Relaxed structures: Ti4Mo2CN

Hydrostatic pressure was applied to Ti4Mo2CN. The atoms and the lattice relaxed at each pressure.

Ti4Mo2CN (P-3m1), at 2 GPa, relaxed in PBE (Quantum ESPRESSO):
{"group": "P-3m1", "cell": {"a": 2.927, "c": 14.262}, "sites": [["C", "1a", 0, 0, 0], ["Mo", "2d", "1/3", "2/3", 0.2517], ["N", "1b", 0, 0, 0.5], ["Ti", "2d", "1/3", "2/3", 0.5844], ["Ti", "2d", "1/3", "2/3", 0.914]]}

Ti4Mo2CN (P-3m1), at 4 GPa, relaxed in PBE (Quantum ESPRESSO):
{"group": "P-3m1", "cell": {"a": 2.918, "c": 14.207}, "sites": [["C", "1a", 0, 0, 0], ["Mo", "2d", "1/3", "2/3", 0.2516], ["N", "1b", 0, 0, 0.5], ["Ti", "2d", "1/3", "2/3", 0.5847], ["Ti", "2d", "1/3", "2/3", 0.9137]]}

Ti4Mo2CN (P-3m1), at 8 GPa, relaxed in PBE (Quantum ESPRESSO):
{"group": "P-3m1", "cell": {"a": 2.901, "c": 14.104}, "sites": [["C", "1a", 0, 0, 0], ["Mo", "2d", "1/3", "2/3", 0.2515], ["N", "1b", 0, 0, 0.5], ["Ti", "2d", "1/3", "2/3", 0.5852], ["Ti", "2d", "1/3", "2/3", 0.9131]]}

Ti4Mo2CN (P-3m1), at 8 GPa, relaxed in r2SCAN (VASP):
{"group": "P-3m1", "cell": {"a": 2.899, "c": 14.092}, "sites": [["C", "1a", 0, 0, 0], ["Mo", "2d", "1/3", "2/3", 0.2514], ["N", "1b", 0, 0, 0.5], ["Ti", "2d", "1/3", "2/3", 0.5856], ["Ti", "2d", "1/3", "2/3", 0.913]]}
